Crystal record: K8GaNbO8 (C2/m)

The starting structure is that of K4IrO4 (C2/m), with Ir replaced by equal parts of Ga and Nb in one ordered arrangement.

How was it computed?
PBE: plane-wave DFT (VASP), gave the structure
SevenNet-l3i5: machine-learned potential, relaxed for itself

Computing times, on virtual CPUs of a shared server
Method | k-points | One run
PBE (VASP) | 5×4×2 | 4.6 min on 6 CPUs
r2SCAN (VASP) | 5×4×2 | 6.6 min on 8 CPUs
SevenNet-l3i5 | n/a | under 1 s on 1 CPU
One run is the wall time to compute the 18-atom cell from scratch, at fixed geometry with those k-points, plus any analysis of its bands, orbitals and charges, which differs between methods.

A machine-learned potential finds that this structure, once disturbed, distorts and gains at least 299 meV per atom.

What does the calculation predict?
Formation energy (eV/atom): PBE gives −1.486, SevenNet-l3i5 gives −1.505
Volume per atom (Å³): PBE gives 21.06, SevenNet-l3i5 gives 20.57
Bulk modulus (GPa): SevenNet-l3i5 gives 23

It has no band gap in PBE. Local-orbital LDA in the program SIESTA disagrees on the volume per atom, giving 17.71 Å³.

What is known of its stability?
At 0 K, SevenNet-l3i5 finds it unstable, with imaginary vibration at the zone centre (down to 180i cm⁻¹).

Where are the atoms?
The crystal is monoclinic (C2/m). Its primitive cell in fractional coordinates:
a, b, c = 5.149, 6.624, 12.068 Å; α, β, γ = 91.51°, 90°, 112.87°
O 0.6372 0.2745 0.4262
O 0.0765 0.1529 0.1437
O 0.4214 0.8427 0.3575
O 0.86 0.7201 0.0735
O 0.14 0.2799 0.9265
O 0.5786 0.1573 0.6425
O 0.9235 0.8471 0.8563
O 0.3628 0.7255 0.5738
K 0.5882 0.1764 0.2182
K 0.2116 0.4231 0.4113
K 0.9127 0.8254 0.2894
K 0.2846 0.5692 0.0974
K 0.0873 0.1746 0.7106
K 0.7154 0.4308 0.9026
K 0.4118 0.8236 0.7818
K 0.7884 0.5769 0.5887
Ga 0.5 0 0.5
Nb 0 0 0